Relaxed structures: MnGa4

In MnGa4, every Mn atom was replaced by Ti, V or Ni. Each began in the structure of MnGa4, and the atoms and the lattice relaxed within its symmetry.

MnGa4 (Im-3m), spin-polarized, relaxed in PBEsol (GPAW):
{"group": "Im-3m", "cell": {"a": 5.536}, "sites": [["Ga", "8c", 0.25, 0.25, 0.25], ["Mn", "2a", 0, 0, 0]]}

TiGa4 (Im-3m), unstable to distortion according to a learned potential, relaxed in PBEsol (GPAW):
{"group": "Im-3m", "cell": {"a": 5.912}, "sites": [["Ga", "8c", 0.25, 0.25, 0.25], ["Ti", "2a", 0, 0, 0]]}

TiGa4 (Im-3m), unstable to distortion according to a learned potential, relaxed in r2SCAN (VASP):
{"group": "Im-3m", "cell": {"a": 5.953}, "sites": [["Ga", "8c", 0.25, 0.25, 0.25], ["Ti", "2a", 0, 0, 0]]}

VGa4 (Im-3m), held on the lattice of MnGa4, spin-polarized, relaxed in PBEsol (GPAW):
{"group": "Im-3m", "cell": {"a": 5.536}, "sites": [["Ga", "8c", 0.25, 0.25, 0.25], ["V", "2a", 0, 0, 0]]}

VGa4 (Im-3m), held on the lattice of MnGa4, spin-polarized, relaxed in r2SCAN (VASP):
{"group": "Im-3m", "cell": {"a": 5.575}, "sites": [["Ga", "8c", 0.25, 0.25, 0.25], ["V", "2a", 0, 0, 0]]}
